Relaxed structures: TaNbP2

Films of TaNbP2 with (010) faces were cut to different thicknesses. Each has the bulk's composition, and bare surfaces. Indices refer to the conventional cell of the ordered crystal (Pc). On the tetragonal axes of the simpler crystal in which Nb and Ta aren't told apart, (010) is of the type {110}. The in-plane lattice was held at the bulk's, and all atoms relaxed.

The (010) surface of TaNbP2 (Pc), 4.7 Å film, relaxed in PBEsol (VASP):
8
Lattice="6.1102 -0.0005 0 -1.7979 4.3293 0 0 0 16.5179" pbc="T T F"
P 0.841 0.205 6.36
Ta -0.738 2.083 7.006
P 2.96 2.685 7.233
Nb 2.96 0.071 7.72
Nb 6.016 0.07 8.798
P -0.095 2.685 9.285
Ta 2.317 2.083 9.512
P 3.896 0.205 10.158

The (010) surface of TaNbP2 (Pc), 9.4 Å film, relaxed in PBEsol (VASP):
16
Lattice="6.1102 -0.0005 0 -1.7979 4.3293 0 0 0 21.2039" pbc="T T F"
P 0.895 0.308 6.401
Ta -0.819 2.13 6.732
P 2.96 2.516 7.507
Nb 3.017 0.01 7.751
Nb 6.083 0.006 8.813
P -0.07 2.57 8.928
P 3.925 0.37 10.035
Ta 2.165 2.175 9.955
P 0.87 0.37 11.169
Ta -0.891 2.175 11.249
P 2.985 2.57 12.276
Nb 3.028 0.007 12.391
Nb 6.072 0.01 13.453
P -0.095 2.517 13.697
Ta 2.236 2.13 14.472
P 3.95 0.308 14.803

The (010) surface of TaNbP2 (Pc), 14.1 Å film, relaxed in PBEsol (VASP):
24
Lattice="6.1102 -0.0005 0 -1.7979 4.3293 0 0 0 25.89" pbc="T T F"
P 0.895 0.312 6.398
Ta -0.817 2.134 6.722
P 2.97 2.511 7.526
Nb 3.026 0.001 7.739
Nb 6.092 0.005 8.813
P -0.05 2.567 8.913
P 3.921 0.363 10.023
Ta 2.173 2.174 9.978
P 0.853 0.366 11.182
Ta 5.196 2.171 11.206
P 2.994 2.525 12.345
Nb 3.037 0.001 12.365
Nb 6.092 0.001 13.525
P -0.061 2.525 13.545
P 3.908 0.366 14.708
Ta 2.141 2.171 14.684
P 0.865 0.363 15.867
Ta -0.882 2.174 15.912
P 3.005 2.567 16.977
Nb 3.037 0.005 17.077
Nb 6.081 0.001 18.152
P -0.085 2.511 18.364
Ta 2.239 2.134 19.168
P 3.95 0.312 19.492
